Crystal record: Al5NP3As (Cm)

Al5NP3As was modelled from In5NP3As (Cm; itself made from InP by substitution) by replacing In by Al.

Method
PBE: plane-wave DFT (VASP), gave the structure
PET-OMat-S: machine-learned potential, relaxed for itself

Computing times, on virtual CPUs of a shared server
Method | k-points | One run
PBE (VASP) | 9×7×9 | 3.1 min on 4 CPUs
PET-OMat-S | n/a | under 1 s on 1 CPU
One run is the wall time to compute the 10-atom cell from scratch, at fixed geometry with those k-points, plus any analysis of its bands, orbitals and charges, which differs between methods.

The formation energy's elemental references include orthorhombic P.

Structure
The crystal is monoclinic, Cm (No. 8), with a = 19.780 Å, b = 3.757 Å, c = 5.248 Å, β = 105.4°. Its sites are N 2a (0.2987, 0, 0.538); P 2a (0.8905, 0, 0.136), 2a (0.7095, 0, 0.956), 2a (0.1090, 0, 0.360); As 2a (0.4923, 0, 0.741); Al 2a (0.0004, 0, 0.034), 2a (0.3794, 0, 0.396), 2a (0.7999, 0, 0.730), 2a (0.2171, 0, 0.237), 2a (0.6032, 0, 0.620).

Properties
Band gap (eV): PBE gives 0.31
Formation energy (eV/atom): PBE gives −0.612, PET-OMat-S gives −0.622
Volume per atom (Å³): PBE gives 18.80, PET-OMat-S gives 18.78
Bulk modulus (GPa): PET-OMat-S gives 86
Harmonic-mean electron mass (m_e): PBE gives 0.196
Harmonic-mean hole mass (m_e): PBE gives 0.40

In PBE the gap is nearly direct; the valence edge is mainly As p and P p.

Stability
At 0 K, PET-OMat-S finds no imaginary vibration in a supercell of 80 atoms.